Relaxed structures: ScTa4Fe5

In ScTa4Fe5, every Ta atom was replaced by Nb or Hf. Each began in the structure of ScTa4Fe5, and the atoms and the lattice relaxed within its symmetry.

ScTa4Fe5 (P4/mmm), spin-polarized, relaxed in WC (GPAW):
{"group": "P4/mmm", "cell": {"a": 3.037, "c": 15.313}, "sites": [["Fe", "1d", 0.5, 0.5, 0.5], ["Fe", "2h", 0.5, 0.5, 0.109], ["Fe", "2h", 0.5, 0.5, 0.3014], ["Sc", "1a", 0, 0, 0], ["Ta", "2g", 0, 0, 0.201], ["Ta", "2g", 0, 0, 0.4006]]}

ScTa4Fe5 (P4/mmm), spin-polarized, relaxed in MS-B86bl (VASP):
{"group": "P4/mmm", "cell": {"a": 3.049, "c": 15.397}, "sites": [["Fe", "1d", 0.5, 0.5, 0.5], ["Fe", "2h", 0.5, 0.5, 0.1094], ["Fe", "2h", 0.5, 0.5, 0.3001], ["Sc", "1a", 0, 0, 0], ["Ta", "2g", 0, 0, 0.2021], ["Ta", "2g", 0, 0, 0.4008]]}

ScNb4Fe5 (P4/mmm), spin-polarized, relaxed in WC (GPAW):
{"group": "P4/mmm", "cell": {"a": 3.035, "c": 15.31}, "sites": [["Fe", "1d", 0.5, 0.5, 0.5], ["Fe", "2h", 0.5, 0.5, 0.109], ["Fe", "2h", 0.5, 0.5, 0.301], ["Nb", "2g", 0, 0, 0.2009], ["Nb", "2g", 0, 0, 0.4005], ["Sc", "1a", 0, 0, 0]]}

ScNb4Fe5 (P4/mmm), spin-polarized, relaxed in MS-B86bl (VASP):
{"group": "P4/mmm", "cell": {"a": 3.056, "c": 15.466}, "sites": [["Fe", "1d", 0.5, 0.5, 0.5], ["Fe", "2h", 0.5, 0.5, 0.1084], ["Fe", "2h", 0.5, 0.5, 0.2994], ["Nb", "2g", 0, 0, 0.2012], ["Nb", "2g", 0, 0, 0.4003], ["Sc", "1a", 0, 0, 0]]}

ScHf4Fe5 (P4/mmm), relaxed in WC (GPAW):
{"group": "P4/mmm", "cell": {"a": 3.105, "c": 15.519}, "sites": [["Fe", "1d", 0.5, 0.5, 0.5], ["Fe", "2h", 0.5, 0.5, 0.1037], ["Fe", "2h", 0.5, 0.5, 0.3013], ["Hf", "2g", 0, 0, 0.1975], ["Hf", "2g", 0, 0, 0.3993], ["Sc", "1a", 0, 0, 0]]}

ScHf4Fe5 (P4/mmm), relaxed in MS-B86bl (VASP):
{"group": "P4/mmm", "cell": {"a": 3.111, "c": 15.643}, "sites": [["Fe", "1d", 0.5, 0.5, 0.5], ["Fe", "2h", 0.5, 0.5, 0.1071], ["Fe", "2h", 0.5, 0.5, 0.3033], ["Hf", "2g", 0, 0, 0.1991], ["Hf", "2g", 0, 0, 0.3999], ["Sc", "1a", 0, 0, 0]]}

ScHf4Fe5 (P4/mmm), held on the lattice of ScTa4Fe5, relaxed in PBEsol (VASP):
{"group": "P4/mmm", "cell": {"a": 3.026, "c": 15.255}, "sites": [["Fe", "1d", 0.5, 0.5, 0.5], ["Fe", "2h", 0.5, 0.5, 0.1031], ["Fe", "2h", 0.5, 0.5, 0.3009], ["Hf", "2g", 0, 0, 0.1973], ["Hf", "2g", 0, 0, 0.3992], ["Sc", "1a", 0, 0, 0]]}

ScHf4Fe5 (P4/mmm), held on the lattice of ScTa4Fe5, relaxed in WC (GPAW):
{"group": "P4/mmm", "cell": {"a": 3.036, "c": 15.317}, "sites": [["Fe", "1d", 0.5, 0.5, 0.5], ["Fe", "2h", 0.5, 0.5, 0.102], ["Fe", "2h", 0.5, 0.5, 0.3005], ["Hf", "2g", 0, 0, 0.197], ["Hf", "2g", 0, 0, 0.3991], ["Sc", "1a", 0, 0, 0]]}

ScHf4Fe5 (P4/mmm), held on the lattice of ScTa4Fe5, relaxed in MS-B86bl (VASP):
{"group": "P4/mmm", "cell": {"a": 3.049, "c": 15.407}, "sites": [["Fe", "1d", 0.5, 0.5, 0.5], ["Fe", "2h", 0.5, 0.5, 0.1051], ["Fe", "2h", 0.5, 0.5, 0.3018], ["Hf", "2g", 0, 0, 0.1982], ["Hf", "2g", 0, 0, 0.3995], ["Sc", "1a", 0, 0, 0]]}
